Relaxed structures: CoPt2Ni

In CoPt2Ni, every Pt atom was replaced by Fe, Cu or Pd. Each began in the structure of CoPt2Ni, and the atoms and the lattice relaxed within its symmetry.

CoPt2Ni (Cmmm), spin-polarized, relaxed in PBE (VASP):
{"group": "Cmmm", "cell": {"a": 5.419, "b": 7.335, "c": 2.708}, "sites": [["Co", "2d", 0, 0, 0.5], ["Ni", "2c", 0, 0.5, 0.5], ["Pt", "4e", 0.25, 0.25, 0]]}

CoFe2Ni (Cmmm), spin-polarized, relaxed in PBE (VASP):
{"group": "Cmmm", "cell": {"a": 5.104, "b": 7.012, "c": 2.532}, "sites": [["Co", "2d", 0, 0, 0.5], ["Fe", "4e", 0.25, 0.25, 0], ["Ni", "2c", 0, 0.5, 0.5]]}

CoCu2Ni (Cmmm), held on the lattice of CoPt2Ni, spin-polarized, relaxed in PBE (VASP):
{"group": "Cmmm", "cell": {"a": 5.419, "b": 7.335, "c": 2.708}, "sites": [["Co", "2d", 0, 0, 0.5], ["Cu", "4e", 0.25, 0.25, 0], ["Ni", "2c", 0, 0.5, 0.5]]}
